Crystal record: TiZnRhGa (I-4m2)

This crystal was built from TiIrRhGa (I-4m2) by replacing Ir by Zn.

How was it computed?
Structure relaxed by r2SCAN in a DFT program. Relaxed separately: the hybrid HSE06, PBEsol and the machine-learned potential PET-OMAD-S.

Computing times, on virtual CPUs of a shared Intel Xeon server
Method | k-points | One run
r2SCAN | 13×13×13 | 2.7 min on 1 CPU
PBEsol | 13×13×13 | 2.1 min on 1 CPU
r2SCAN+SOC | 13×13×13 | 2.9 min on 1 CPU
HSE06 | 12×12×12 | 69 s on 8 CPUs
PET-OMAD-S | n/a | under 1 s on 1 CPU
PBEsol+DMFT (w2dynamics) | 16×16×16 | not given
One run is the wall time to compute the 4-atom cell from scratch, at fixed geometry with those k-points, plus any analysis of its bands, orbitals and charges, which differs between methods. DMFT's k-points and times are for primitive cells, which can have fewer atoms, and one run covers its bands and all the iterations of its loop.

The cell's proportions changed by 26% as it relaxed.

Where are the atoms?
{"space_group": "I-4m2 (No. 119)", "abc_angstrom": [4.389, 4.389, 5.909], "angles": [90, 90, 90], "sites": [["Ti", "2a", 0, 0, 0], ["Ga", "2b", 0, 0, 0.5], ["Rh", "2d", 0.5, 0, 0.25], ["Zn", "2c", 0, 0.5, 0.25]]}

What is known of its stability?
At 0 K, PBEsol finds it unstable against strain.

What does the calculation predict?
Property | Method and value
Band gap (eV) | r2SCAN gives 0.05, HSE06 gives 0.20, PBEsol gives 0.03
Formation energy (eV/atom) | r2SCAN gives −0.568, HSE06 gives −0.643, PBEsol gives −0.538, PET-OMAD-S gives −0.540
Volume per atom (Å³) | r2SCAN gives 14.22, HSE06 gives 14.24, PBEsol gives 14.03, PET-OMAD-S gives 14.07
Highest TO phonon at Γ (cm⁻¹) | PBEsol gives 262, PET-OMAD-S gives 251

Dynamical mean-field theory (PBEsol+DMFT in w2dynamics; U = 4.5 eV and J = 0.67 eV on Rh d; U = 3.7 eV and J = 0.57 eV on Ti d) describes the paramagnet at 600 K. Such results depend on U and J. The paramagnet is a Fermi liquid. It has a mass enhancement of 1.1 and no large unscreened d moment.